Relaxed structures: NbRuAl2

The amount of Cd in NbRuAl2 was varied, by putting it in place of one Al atom in cells of 40, 16 and 8 atoms. In each cell the atoms and the lattice relaxed.

NbRuAl2 (P4/mmm), relaxed in PBEsol (our DFT code):
{"group": "P4/mmm", "cell": {"a": 2.958, "c": 6.764}, "sites": [["Al", "2h", 0.5, 0.5, 0.2901], ["Nb", "1a", 0, 0, 0], ["Ru", "1b", 0, 0, 0.5]]}

NbRuAl2 (P4/mmm), relaxed in LDA (GPAW):
{"group": "P4/mmm", "cell": {"a": 2.938, "c": 6.71}, "sites": [["Al", "2h", 0.5, 0.5, 0.2893], ["Nb", "1a", 0, 0, 0], ["Ru", "1b", 0, 0, 0.5]]}

NbRuAl2 (P4/mmm), relaxed in LAK (VASP):
{"group": "P4/mmm", "cell": {"a": 3.007, "c": 6.805}, "sites": [["Al", "2h", 0.5, 0.5, 0.294], ["Nb", "1a", 0, 0, 0], ["Ru", "1b", 0, 0, 0.5]]}

NbRuAl2 (P4/mmm), relaxed in HSE06 (our DFT code):
{"group": "P4/mmm", "cell": {"a": 2.965, "c": 6.757}, "sites": [["Al", "2h", 0.5, 0.5, 0.2944], ["Nb", "1a", 0, 0, 0], ["Ru", "1b", 0, 0, 0.5]]}

Cd substituting for Al in NbRuAl2 (P4/mmm), 5% Cd, relaxed in r2SCAN (our DFT code):
{"group": "I4", "cell": {"a": 9.445, "c": 13.557}, "sites": [["Al", "2a", 0, 0, 0.3421], ["Al", "2a", 0, 0, 0.5526], ["Al", "2a", 0, 0, 0.8463], ["Al", "8c", 0.0987, 0.7, 0.8467], ["Al", "8c", 0.0999, 0.7012, 0.5525], ["Al", "8c", 0.1, 0.6989, 0.3457], ["Al", "8c", 0.1014, 0.6986, 0.0532], ["Cd", "2a", 0, 0, 0.0711], ["Nb", "4b", 0, 0.5, 0.1996], ["Nb", "8c", 0.0996, 0.2006, 0.7001], ["Nb", "8c", 0.1052, 0.2091, 0.2027], ["Ru", "4b", 0, 0.5, 0.4505], ["Ru", "8c", 0.0995, 0.1995, 0.448], ["Ru", "8c", 0.1005, 0.2013, 0.948]]}

Cd substituting for Al in NbRuAl2 (P4/mmm), 5% Cd, relaxed in PBEsol (our DFT code):
{"group": "I4", "cell": {"a": 9.395, "c": 13.518}, "sites": [["Al", "2a", 0, 0, 0.1536], ["Al", "2a", 0, 0, 0.4454], ["Al", "2a", 0, 0, 0.9406], ["Al", "8c", 0.0985, 0.7002, 0.4457], ["Al", "8c", 0.0997, 0.7014, 0.1536], ["Al", "8c", 0.1, 0.6989, 0.9444], ["Al", "8c", 0.1013, 0.6988, 0.6544], ["Cd", "2a", 0, 0, 0.6719], ["Nb", "4b", 0, 0.5, 0.2996], ["Nb", "8c", 0.0994, 0.2003, 0.3001], ["Nb", "8c", 0.1054, 0.2093, 0.8026], ["Ru", "4b", 0, 0.5, 0.0506], ["Ru", "8c", 0.0996, 0.1995, 0.0479], ["Ru", "8c", 0.1004, 0.2011, 0.5484]]}

Cd substituting for Al in NbRuAl2 (P4/mmm), 5% Cd, relaxed in HSE06 (our DFT code):
{"group": "I4", "cell": {"a": 9.422, "c": 13.514}, "sites": [["Al", "2a", 0, 0, 0.152], ["Al", "2a", 0, 0, 0.4473], ["Al", "2a", 0, 0, 0.9428], ["Al", "8c", 0.099, 0.7001, 0.4476], ["Al", "8c", 0.1, 0.7012, 0.1515], ["Al", "8c", 0.1003, 0.699, 0.9467], ["Al", "8c", 0.1013, 0.6988, 0.6522], ["Cd", "2a", 0, 0, 0.6715], ["Nb", "4b", 0, 0.5, 0.2996], ["Nb", "8c", 0.1004, 0.2019, 0.3001], ["Nb", "8c", 0.1064, 0.2103, 0.8027], ["Ru", "4b", 0, 0.5, 0.0503], ["Ru", "8c", 0.0991, 0.1995, 0.0481], ["Ru", "8c", 0.1004, 0.2016, 0.5478]]}

Cd substituting for Al in NbRuAl2 (P4/mmm), 12.5% Cd, relaxed in r2SCAN (our DFT code):
{"group": "I4mm", "cell": {"a": 6.026, "c": 13.524}, "sites": [["Al", "2a", 0, 0, 0.1076], ["Al", "2a", 0, 0, 0.5994], ["Al", "2a", 0, 0, 0.901], ["Al", "4b", 0, 0.5, 0.1046], ["Al", "4b", 0, 0.5, 0.3987], ["Cd", "2a", 0, 0, 0.3795], ["Nb", "8c", 0.2348, 0.2348, 0.7475], ["Ru", "8c", 0.2482, 0.2482, 0.004]]}

Cd substituting for Al in NbRuAl2 (P4/mmm), 12.5% Cd, relaxed in PBEsol (our DFT code):
{"group": "I4mm", "cell": {"a": 5.983, "c": 13.516}, "sites": [["Al", "2a", 0, 0, 0.1091], ["Al", "2a", 0, 0, 0.6007], ["Al", "2a", 0, 0, 0.8996], ["Al", "4b", 0, 0.5, 0.1058], ["Al", "4b", 0, 0.5, 0.3974], ["Cd", "2a", 0, 0, 0.3794], ["Nb", "8c", 0.2365, 0.2365, 0.7475], ["Ru", "8c", 0.2482, 0.2482, 0.0038]]}

Cd substituting for Al in NbRuAl2 (P4/mmm), 12.5% Cd, relaxed in HSE06 (our DFT code):
{"group": "I4mm", "cell": {"a": 6.036, "c": 13.41}, "sites": [["Al", "2a", 0, 0, 0.1071], ["Al", "2a", 0, 0, 0.597], ["Al", "2a", 0, 0, 0.9026], ["Al", "4b", 0, 0.5, 0.1042], ["Al", "4b", 0, 0.5, 0.3995], ["Cd", "2a", 0, 0, 0.3779], ["Nb", "8c", 0.2295, 0.2295, 0.7477], ["Ru", "8c", 0.2479, 0.2479, 0.0043]]}

Cd substituting for Al in NbRuAl2 (P4/mmm), 25% Cd, relaxed in r2SCAN (our DFT code):
8
Lattice="-3.0193 3.0193 0 -3.0193 -3.0193 0 3.0193 0 6.8791" pbc="T T T"
Cd -1.51 -1.51 1.853
Al -1.51 1.51 2.081
Ru -3.019 0 3.568
Ru 0 0 3.568
Al -1.51 -1.51 4.88
Al -1.51 1.51 4.89
Nb -3.019 0 6.778
Nb 0 0 6.778

Cd substituting for Al in NbRuAl2 (P4/mmm), 25% Cd, relaxed in PBEsol (our DFT code):
8
Lattice="-2.9974 2.9974 0 -2.9974 -2.9974 0 2.9974 0 6.8684" pbc="T T T"
Cd -1.499 -1.499 1.84
Al -1.499 1.499 2.055
Ru -2.997 0 3.555
Ru 0 0 3.555
Al -1.499 -1.499 4.893
Al -1.499 1.499 4.899
Nb -2.997 0 6.772
Nb 0 0 6.772

Cd substituting for Al in NbRuAl2 (P4/mmm), 25% Cd, relaxed in LDA (GPAW):
8
Lattice="-2.9721 2.9721 0 -2.9721 -2.9721 0 2.9721 0 6.8147" pbc="T T T"
Cd -1.486 -1.486 1.822
Al -1.486 1.486 2.034
Ru -2.972 0 3.52
Ru 0 0 3.52
Al -1.486 -1.486 4.86
Al -1.486 1.486 4.864
Nb -2.972 0 6.727
Nb 0 0 6.727

Cd substituting for Al in NbRuAl2 (P4/mmm), 25% Cd, relaxed in LAK (VASP):
8
Lattice="-3.0607 3.0607 0 -3.0607 -3.0607 0 3.0607 0 6.957" pbc="T T T"
Cd -1.53 -1.53 1.875
Al -1.53 1.53 2.126
Ru -3.061 0 3.63
Ru 0 0 3.63
Al -1.53 -1.53 4.918
Al -1.53 1.53 4.934
Nb -3.061 0 6.836
Nb 0 0 6.836

Cd substituting for Al in NbRuAl2 (P4/mmm), 25% Cd, relaxed in HSE06 (our DFT code):
8
Lattice="-3.0124 3.0124 0 -3.0124 -3.0124 0 3.0124 0 6.8675" pbc="T T T"
Cd -1.506 -1.506 1.852
Al -1.506 1.506 2.097
Ru -3.012 0 3.571
Ru 0 0 3.571
Al -1.506 -1.506 4.85
Al -1.506 1.506 4.875
Nb -3.012 0 6.761
Nb 0 0 6.761
